Relaxed structures: WMn2B4

Biaxial strain was applied to WMn2B4 in the (010) plane. Positive strain is tensile. The atoms and the rest of the lattice relaxed, so that the only stress is the imposed one.

WMn2B4 (Immm), spin-polarized, relaxed in PBEsol (GPAW):
{"group": "Immm", "cell": {"a": 2.999, "b": 3.064, "c": 12.756}, "sites": [["B", "4i", 0, 0, 0.4278], ["B", "4j", 0, 0.5, 0.1487], ["Mn", "4j", 0, 0.5, 0.314], ["W", "2a", 0, 0, 0]]}

WMn2B4 (Immm), spin-polarized, relaxed in r2SCAN (VASP) (doubtful):
{"group": "Immm", "cell": {"a": 3.009, "b": 3.089, "c": 12.877}, "sites": [["B", "4i", 0, 0, 0.4287], ["B", "4j", 0, 0.5, 0.1462], ["Mn", "4j", 0, 0.5, 0.3133], ["W", "2a", 0, 0, 0]]}

WMn2B4 (Immm), +1.5% biaxial strain in the (010) plane, spin-polarized, relaxed in PBEsol (GPAW):
{"group": "Immm", "cell": {"a": 3.033, "b": 3.044, "c": 12.948}, "sites": [["B", "4i", 0, 0, 0.4279], ["B", "4j", 0, 0.5, 0.3517], ["Mn", "4j", 0, 0.5, 0.186], ["W", "2a", 0, 0, 0]]}

WMn2B4 (Immm), +1.5% biaxial strain in the (010) plane, spin-polarized, relaxed in r2SCAN (VASP) (doubtful):
{"group": "Immm", "cell": {"a": 3.054, "b": 3.064, "c": 13.07}, "sites": [["B", "4i", 0, 0, 0.4288], ["B", "4j", 0, 0.5, 0.1454], ["Mn", "4j", 0, 0.5, 0.3133], ["W", "2a", 0, 0, 0]]}

WMn2B4 (Immm), +3% biaxial strain in the (010) plane, spin-polarized, relaxed in PBEsol (GPAW):
{"group": "Immm", "cell": {"a": 3.003, "b": 3.089, "c": 13.139}, "sites": [["B", "4i", 0, 0, 0.428], ["B", "4j", 0, 0.5, 0.3521], ["Mn", "4j", 0, 0.5, 0.1859], ["W", "2a", 0, 0, 0]]}

WMn2B4 (Immm), +3% biaxial strain in the (010) plane, spin-polarized, relaxed in r2SCAN (VASP) (doubtful):
{"group": "Immm", "cell": {"a": 3.043, "b": 3.099, "c": 13.264}, "sites": [["B", "4i", 0, 0, 0.4291], ["B", "4j", 0, 0.5, 0.3558], ["Mn", "4j", 0, 0.5, 0.1868], ["W", "2a", 0, 0, 0]]}

WMn2B4 (Immm), +4.5% biaxial strain in the (010) plane, spin-polarized, relaxed in PBEsol (GPAW):
{"group": "Immm", "cell": {"a": 2.974, "b": 3.134, "c": 13.33}, "sites": [["B", "4i", 0, 0, 0.4281], ["B", "4j", 0, 0.5, 0.3525], ["Mn", "4j", 0, 0.5, 0.1858], ["W", "2a", 0, 0, 0]]}

WMn2B4 (Immm), +4.5% biaxial strain in the (010) plane, spin-polarized, relaxed in r2SCAN (VASP) (doubtful):
{"group": "Immm", "cell": {"a": 3.023, "b": 3.144, "c": 13.457}, "sites": [["B", "4i", 0, 0, 0.4293], ["B", "4j", 0, 0.5, 0.3572], ["Mn", "4j", 0, 0.5, 0.1869], ["W", "2a", 0, 0, 0]]}

WMn2B4 (Immm), +4.5% biaxial strain in the (010) plane, other dimensions held, spin-polarized, relaxed in PBEsol (GPAW):
{"group": "Immm", "cell": {"a": 3.064, "b": 3.134, "c": 13.33}, "sites": [["B", "4i", 0, 0, 0.4283], ["B", "4j", 0, 0.5, 0.353], ["Mn", "4j", 0, 0.5, 0.1854], ["W", "2a", 0, 0, 0]]}

WMn2B4 (Immm), +4.5% biaxial strain in the (010) plane, other dimensions held, spin-polarized, relaxed in r2SCAN (VASP) (doubtful):
{"group": "Immm", "cell": {"a": 3.089, "b": 3.144, "c": 13.457}, "sites": [["B", "4i", 0, 0, 0.4295], ["B", "4j", 0, 0.5, 0.3582], ["Mn", "4j", 0, 0.5, 0.1866], ["W", "2a", 0, 0, 0]]}
